Relaxed structures: AlCl3

Sheets with different numbers of (001) layers were taken from layered AlCl3, stacked as in the bulk. Each sheet stands free in vacuum, and its atoms and in-plane lattice relaxed.

AlCl3 (C2/m), relaxed in r2SCAN+D3(BJ) (VASP):
{"group": "C2/m", "cell": {"a": 5.912, "b": 10.232, "c": 6.111, "beta": 108.38}, "sites": [["Al", "4g", 0, 0.1665, 0], ["Cl", "4i", 0.2164, 0, 0.2293], ["Cl", "8j", 0.2477, 0.1783, 0.7728]]}

AlCl3 (C2/m), relaxed in rev-vdW-DF2 (VASP):
{"group": "C2/m", "cell": {"a": 5.938, "b": 10.278, "c": 6.109, "beta": 108.47}, "sites": [["Al", "4g", 0, 0.1665, 0], ["Cl", "4i", 0.2183, 0, 0.2315], ["Cl", "8j", 0.2478, 0.1776, 0.7709]]}

AlCl3 (C2/m), relaxed in vdW-DF-cx (SIESTA):
{"group": "C2/m", "cell": {"a": 5.957, "b": 10.314, "c": 6.153, "beta": 108.43}, "sites": [["Al", "4g", 0, 0.1666, 0], ["Cl", "4i", 0.221, 0, 0.2321], ["Cl", "8j", 0.248, 0.1767, 0.7695]]}

A sheet of AlCl3 (C2/m), 1 layer, relaxed in r2SCAN+D3(BJ) (VASP):
8
Lattice="5.9182 -0.0018 0 -2.9575 5.1262 0 0 0 15.6826" pbc="T T F"
Cl 2.54 0.726 6.516
Cl -0.64 2.563 6.516
Cl 2.541 4.398 6.516
Al 4.439 0.853 7.841
Al -1.478 4.272 7.841
Cl 0.42 0.727 9.167
Cl 3.6 2.562 9.167
Cl 0.421 4.398 9.167

A sheet of AlCl3 (C2/m), 1 layer, relaxed in rev-vdW-DF2 (VASP):
8
Lattice="5.9421 -0.0017 0 -2.9693 5.147 0 0 0 15.6826" pbc="T T F"
Cl 2.547 0.735 6.507
Cl -0.636 2.573 6.507
Cl 2.548 4.41 6.507
Al 4.457 0.856 7.841
Al -1.484 4.289 7.841
Cl 0.425 0.735 9.176
Cl 3.608 2.572 9.176
Cl 0.426 4.411 9.176

A sheet of AlCl3 (C2/m), 1 layer, relaxed in vdW-DF-cx (SIESTA):
8
Lattice="5.9564 -0.0018 0 -2.9766 5.1593 0 0 0 15.6826" pbc="T T F"
Cl 2.546 0.748 6.489
Cl -0.624 2.579 6.489
Cl 2.547 4.409 6.489
Al 4.468 0.858 7.841
Al -1.488 4.299 7.841
Cl 0.432 0.748 9.193
Cl 3.604 2.578 9.193
Cl 0.433 4.41 9.193

A sheet of AlCl3 (C2/m), 2 layers, relaxed in r2SCAN+D3(BJ) (VASP) (doubtful):
16
Lattice="5.9133 -0.0009 0 -2.9542 5.1225 0 0 0 21.4766" pbc="T T F"
Cl 2.536 0.728 6.501
Cl -0.636 2.561 6.501
Cl 2.54 4.396 6.5
Al 4.436 0.853 7.825
Al -1.477 4.269 7.825
Cl 3.592 2.56 9.145
Cl 0.424 4.39 9.145
Cl 0.419 0.725 9.156
Cl 4.316 0.892 12.332
Cl 1.576 2.727 12.321
Cl -1.383 4.185 12.332
Al 3.472 2.598 13.651
Al 0.517 4.306 13.651
Cl 2.63 0.892 14.976
Cl -0.541 2.724 14.976
Cl 2.414 4.178 14.977

A sheet of AlCl3 (C2/m), 2 layers, relaxed in rev-vdW-DF2 (VASP):
16
Lattice="5.938 -0.0006 0 -2.9663 5.144 0 0 0 21.4766" pbc="T T F"
Cl 2.546 0.74 6.488
Cl -0.63 2.575 6.488
Cl 2.55 4.413 6.487
Al 4.457 0.861 7.822
Al -1.48 4.291 7.822
Cl 0.427 0.739 9.164
Cl 3.6 2.574 9.152
Cl 0.432 4.405 9.152
Cl 4.341 0.892 12.325
Cl 1.576 2.728 12.313
Cl -1.395 4.206 12.325
Al 3.484 2.606 13.654
Al 0.517 4.32 13.654
Cl 2.633 0.892 14.988
Cl -0.542 2.727 14.988
Cl 2.425 4.197 14.99

A sheet of AlCl3 (C2/m), 2 layers, relaxed in vdW-DF-cx (SIESTA):
16
Lattice="5.9555 -0.0012 0 -2.9755 5.1588 0 0 0 21.4766" pbc="T T F"
Cl 2.548 0.754 6.463
Cl -0.62 2.584 6.463
Cl 2.551 4.416 6.462
Al 4.47 0.864 7.815
Al -1.484 4.304 7.815
Cl 0.436 0.755 9.17
Cl 3.599 2.583 9.161
Cl 0.44 4.408 9.161
Cl 4.365 0.893 12.316
Cl 1.572 2.722 12.307
Cl -1.407 4.227 12.316
Al 3.494 2.611 13.661
Al 0.517 4.331 13.661
Cl 2.628 0.893 15.013
Cl -0.539 2.723 15.013
Cl 2.437 4.219 15.014
